TaSn3S6Se2 (Pm)

The starting structure is that of SnS2 (P-3m1), with 1/4 of the S replaced by Se and 1/4 of the Sn replaced by Ta in one ordered arrangement.

We optimised the atoms and lattice with plane-wave r2SCAN+D3(BJ) in our DFT code, keeping the symmetry. We then ran the hybrid HSE06+D3(BJ) (our DFT code) on the result. For comparison we relaxed it with rVV10 (our DFT code).

Computing times, on virtual CPUs of a shared AMD EPYC server
Method | k-points | One run
r2SCAN+D3(BJ) (our DFT code) | 5×8×2 | 1.8 min on 1 CPU
r2SCAN+D3(BJ) (VASP) | 5×8×2 | not given
rVV10 (our DFT code) | 5×8×2 | 73 s on 1 CPU
r2SCAN-L (VASP) | 5×8×2 | not given
r2SCAN (our DFT code) | 5×8×2 | 69 s on 1 CPU
HSE06+D3(BJ) (our DFT code) | 5×8×2 | 2.1 min on 4 CPUs
HISS (our DFT code) | 5×8×2 | 2.1 min on 4 CPUs
One run is the wall time to compute the 12-atom cell from scratch, at fixed geometry with those k-points, plus any analysis of its bands, orbitals and charges, which differs between methods.

The formation energy's elemental references include the S8 molecule. HSE06+D3(BJ) tends to make a metal's bands too wide and its moments too large, so a GGA is often nearer to measurement. The density of states is a broadened average over interpolated bands, and can be 20% or more from the value at the Fermi level itself.

data_TaSn3S6Se2
_symmetry_space_group_name_H-M 'Pm'
_symmetry_Int_Tables_number 6
_cell_length_a 5.994
_cell_length_b 3.616
_cell_length_c 13.005
_cell_angle_alpha 90
_cell_angle_beta 90.71
_cell_angle_gamma 90
loop_
_atom_site_label
_atom_site_fract_x
_atom_site_fract_y
_atom_site_fract_z
S1 0.7665 0 0.8371
S2 0.2224 0.5 0.9233
S3 0.7627 0.5 0.5865
S4 0.2559 0 0.6664
S5 0.2463 0.5 0.4216
S6 0.7588 0.5 0.0772
Se1 0.7335 0 0.335
Se2 0.2544 0 0.1526
Sn1 0.0171 0.5 0.7485
Sn2 0.0026 0 0.5032
Sn3 0.0065 0.5 0.2532
Ta1 0.9732 0 0.9953

At 0 K, rVV10 finds no imaginary vibration at the zone centre.

Property | Method and value
Formation energy (eV/atom) | r2SCAN+D3(BJ) gives −0.682, rVV10 gives −0.578
Volume per atom (Å³) | r2SCAN+D3(BJ) gives 23.49, rVV10 gives 24.27
Bulk modulus (GPa) | rVV10 gives 34
Density of states within 0.4 eV of E_F (states/eV per atom) | r2SCAN+D3(BJ) gives 0.17, HSE06+D3(BJ) gives 0.12, rVV10 gives 0.21

It has no band gap in r2SCAN+D3(BJ). It has none in HSE06+D3(BJ) or HISS either.